Relaxed structures: Rb2NiS2

Films of Rb2NiS2 were cut with (010) or (100) faces. Each has the bulk's composition, and bare surfaces. Indices refer to the conventional cell of the ordered crystal (Immm). The in-plane lattice was held at the bulk's, and all atoms relaxed.

Rb2NiS2 (Immm), relaxed in r2SCAN:
{"group": "Immm", "cell": {"a": 3.45, "b": 7.307, "c": 9.864}, "sites": [["Ni", "2b", 0, 0.5, 0.5], ["Rb", "4i", 0, 0, 0.3107], ["S", "4g", 0, 0.1981, 0]]}

The (010) surface of Rb2NiS2 (Immm), 10.7 Å film, relaxed in r2SCAN:
15
Lattice="9.8635 0 0 0 3.4502 0 0 0 22.9653" pbc="T T F"
S 4.932 1.725 6.522
Rb 2.09 1.725 7.874
Rb 7.774 1.725 7.874
Ni 4.932 0 7.972
S 4.932 1.725 9.415
S 0 0 10.009
Rb 3.083 0 11.483
Rb 6.781 0 11.483
Ni 0 1.725 11.483
S 0 0 12.956
S 4.932 1.725 13.55
Ni 4.932 0 14.993
Rb 2.09 1.725 15.092
Rb 7.774 1.725 15.092
S 4.932 1.725 16.444

The (010) surface of Rb2NiS2 (Immm), 10.7 Å film, relaxed in PBEsol:
15
Lattice="9.7696 0 0 0 3.4373 0 0 0 22.9653" pbc="T T F"
S 4.885 1.719 6.633
Rb 2.058 1.719 7.965
Rb 7.711 1.719 7.965
Ni 4.885 0 8.055
S 4.885 1.719 9.458
S 0 0 10.04
Rb 3.046 0 11.483
Rb 6.724 0 11.483
Ni 0 1.719 11.483
S 0 0 12.925
S 4.885 1.719 13.507
Ni 4.885 0 14.91
Rb 2.058 1.719 15
Rb 7.711 1.719 15
S 4.885 1.719 16.332

The (100) surface of Rb2NiS2 (Immm), 10.3 Å film, relaxed in r2SCAN:
30
Lattice="7.3072 0 0 0 9.8635 0 0 0 21.5932" pbc="T T F"
Rb 3.654 1.866 6.093
Rb 3.654 7.998 6.093
S 2.607 4.932 6.555
S 4.701 4.932 6.555
Ni 0 0 7.079
Rb 0 3.053 8.026
Rb 0 6.811 8.026
S 1.758 0 8.102
S 5.549 0 8.102
Ni 3.654 4.932 8.514
Ni 0 0 9.713
Rb 3.654 1.909 9.949
Rb 3.654 7.954 9.949
S 2.176 4.932 10.102
S 5.131 4.932 10.102
S 1.477 0 11.491
S 5.83 0 11.491
Rb 0 3.022 11.644
Rb 0 6.841 11.644
Ni 3.654 4.932 11.88
Ni 0 0 13.079
S 1.895 4.932 13.492
S 5.412 4.932 13.492
Rb 3.654 1.879 13.567
Rb 3.654 7.985 13.567
Ni 3.654 4.932 14.514
S 1.047 0 15.038
S 6.26 0 15.038
Rb 0 3.066 15.5
Rb 0 6.798 15.5

The (100) surface of Rb2NiS2 (Immm), 10.3 Å film, relaxed in PBEsol:
30
Lattice="7.1429 0 0 0 9.7696 0 0 0 21.5932" pbc="T T F"
Rb 3.571 1.862 6.13
Rb 3.571 7.908 6.13
S 2.523 4.885 6.585
S 4.62 4.885 6.585
Ni 0 0 7.109
Rb 0 3.019 8.047
Rb 0 6.751 8.047
S 1.743 0 8.148
S 5.4 0 8.148
Ni 3.571 4.885 8.519
Ni 0 0 9.7
Rb 3.571 1.906 9.964
Rb 3.571 7.863 9.964
S 2.135 4.885 10.125
S 5.008 4.885 10.125
S 1.436 0 11.468
S 5.707 0 11.468
Rb 0 2.978 11.629
Rb 0 6.791 11.629
Ni 3.571 4.885 11.893
Ni 0 0 13.074
S 1.829 4.885 13.445
S 5.314 4.885 13.445
Rb 3.571 1.866 13.547
Rb 3.571 7.904 13.547
Ni 3.571 4.885 14.484
S 1.048 0 15.008
S 6.095 0 15.008
Rb 0 3.023 15.464
Rb 0 6.747 15.464
